Relaxed structures: Ti2Sn6S2AsSe13

A second As atom was put on Se sites at different distances from the first, in As-doped TiSn3SSe7. All runs used one cell of 24 atoms, in which the atoms and the lattice relaxed.

Ti2Sn6S2AsSe13 (Cm), relaxed in rVV10:
{"group": "Cm", "cell": {"a": 13.743, "b": 7.731, "c": 13.469, "beta": 120.41}, "sites": [["As", "2a", 0.4064, 0, 0.1839], ["S", "4b", 0.4058, 0.2347, 0.6046], ["Se", "2a", 0.0942, 0, 0.8688], ["Se", "2a", 0.1157, 0.5, 0.8635], ["Se", "2a", 0.1357, 0, 0.6333], ["Se", "2a", 0.1436, 0.5, 0.6201], ["Se", "2a", 0.3643, 0, 0.3452], ["Se", "2a", 0.3685, 0.5, 0.3689], ["Se", "2a", 0.4054, 0.5, 0.1451], ["Se", "4b", 0.0927, 0.2457, 0.367], ["Se", "4b", 0.1362, 0.2654, 0.1386], ["Se", "4b", 0.3427, 0.2453, 0.8661], ["Sn", "2a", 0.0017, 0.5, 0.9725], ["Sn", "2a", 0.2425, 0, 0.5112], ["Sn", "2a", 0.2556, 0.5, 0.491], ["Sn", "2a", 0.495, 0.5, 0.0026], ["Sn", "4b", 0.2544, 0.241, 0.0204], ["Ti", "4b", 0.004, 0.2495, 0.5004]]}

TiSn3SAsSe6 (Cm), close pair, relaxed in rVV10:
{"group": "Cm", "cell": {"a": 13.681, "b": 7.94, "c": 13.544, "beta": 118.29}, "sites": [["As", "2a", 0.0619, 0, 0.6791], ["As", "2a", 0.1244, 0, 0.8831], ["S", "4b", 0.0946, 0.242, 0.3837], ["Se", "2a", 0.1168, 0.5, 0.8665], ["Se", "2a", 0.1197, 0.5, 0.6054], ["Se", "2a", 0.3378, 0, 0.3596], ["Se", "2a", 0.3829, 0.5, 0.3818], ["Se", "2a", 0.4105, 0, 0.1353], ["Se", "2a", 0.411, 0.5, 0.1383], ["Se", "4b", 0.1512, 0.2528, 0.1321], ["Se", "4b", 0.3567, 0.2484, 0.8605], ["Se", "4b", 0.4319, 0.2595, 0.633], ["Sn", "2a", 0.0019, 0, 0.9964], ["Sn", "2a", 0.0066, 0.5, 0.9946], ["Sn", "2a", 0.2265, 0, 0.5039], ["Sn", "2a", 0.2422, 0.5, 0.4872], ["Sn", "4b", 0.2636, 0.2555, 0.0046], ["Ti", "4b", 0.4808, 0.214, 0.4707]]}

TiSn3SAsSe6 (Pm), middle pair, relaxed in rVV10:
{"group": "Pm", "cell": {"a": 7.534, "b": 3.795, "c": 11.028, "beta": 90.76}, "sites": [["As", "1b", 0.7929, 0.5, 0.1719], ["S", "1a", 0.2947, 0, 0.6288], ["Se", "1a", 0.3423, 0, 0.151], ["Se", "1a", 0.6546, 0, 0.869], ["Se", "1a", 0.7497, 0, 0.3249], ["Se", "1b", 0.1508, 0.5, 0.3601], ["Se", "1b", 0.1568, 0.5, 0.8667], ["Se", "1b", 0.8587, 0.5, 0.6032], ["Sn", "1a", 0.0257, 0, 0.016], ["Sn", "1b", 0.4555, 0.5, 0.5038], ["Sn", "1b", 0.4852, 0.5, 0.0008], ["Ti", "1a", 0.0331, 0, 0.5039]]}

TiSn3SAsSe6 (Cm), far pair, relaxed in rVV10:
{"group": "Cm", "cell": {"a": 14.142, "b": 7.863, "c": 12.764, "beta": 119.84}, "sites": [["As", "2a", 0.3861, 0.5, 0.3601], ["As", "2a", 0.3901, 0, 0.1593], ["S", "4b", 0.4059, 0.2529, 0.593], ["Se", "2a", 0.086, 0, 0.8585], ["Se", "2a", 0.0964, 0.5, 0.8668], ["Se", "2a", 0.1417, 0, 0.6297], ["Se", "2a", 0.157, 0.5, 0.6303], ["Se", "2a", 0.3794, 0, 0.3531], ["Se", "2a", 0.3815, 0.5, 0.1585], ["Se", "4b", 0.0813, 0.2466, 0.3535], ["Se", "4b", 0.1508, 0.2505, 0.1581], ["Se", "4b", 0.349, 0.2488, 0.8762], ["Sn", "2a", 0.0014, 0, 0.0089], ["Sn", "2a", 0.0051, 0.5, 0.0136], ["Sn", "2a", 0.2397, 0.5, 0.4671], ["Sn", "2a", 0.245, 0, 0.4895], ["Sn", "4b", 0.2393, 0.2422, 0.01], ["Ti", "4b", 0.0191, 0.2611, 0.5114]]}

TiSn3SSe7 (Cm), relaxed in rVV10:
{"group": "Cm", "cell": {"a": 13.454, "b": 7.706, "c": 13.616, "beta": 119.39}, "sites": [["S", "4b", 0.2159, 0.25, 0.6179], ["Se", "2a", 0.0099, 0, 0.3774], ["Se", "2a", 0.01, 0.5, 0.3774], ["Se", "2a", 0.2342, 0.5, 0.1359], ["Se", "2a", 0.2342, 0, 0.1359], ["Se", "2a", 0.2654, 0, 0.8614], ["Se", "2a", 0.2654, 0.5, 0.8614], ["Se", "2a", 0.4855, 0, 0.6293], ["Se", "2a", 0.4856, 0.5, 0.6293], ["Se", "4b", 0.0135, 0.25, 0.8622], ["Se", "4b", 0.2851, 0.25, 0.3726], ["Se", "4b", 0.4838, 0.25, 0.1379], ["Sn", "2a", 0.2441, 0, 0.4923], ["Sn", "2a", 0.2441, 0.5, 0.4924], ["Sn", "2a", 0.4995, 0, 0.0005], ["Sn", "2a", 0.4995, 0.5, 0.0005], ["Sn", "4b", 0.2489, 0.25, 0.9977], ["Ti", "4b", 0.0142, 0.25, 0.5148]]}
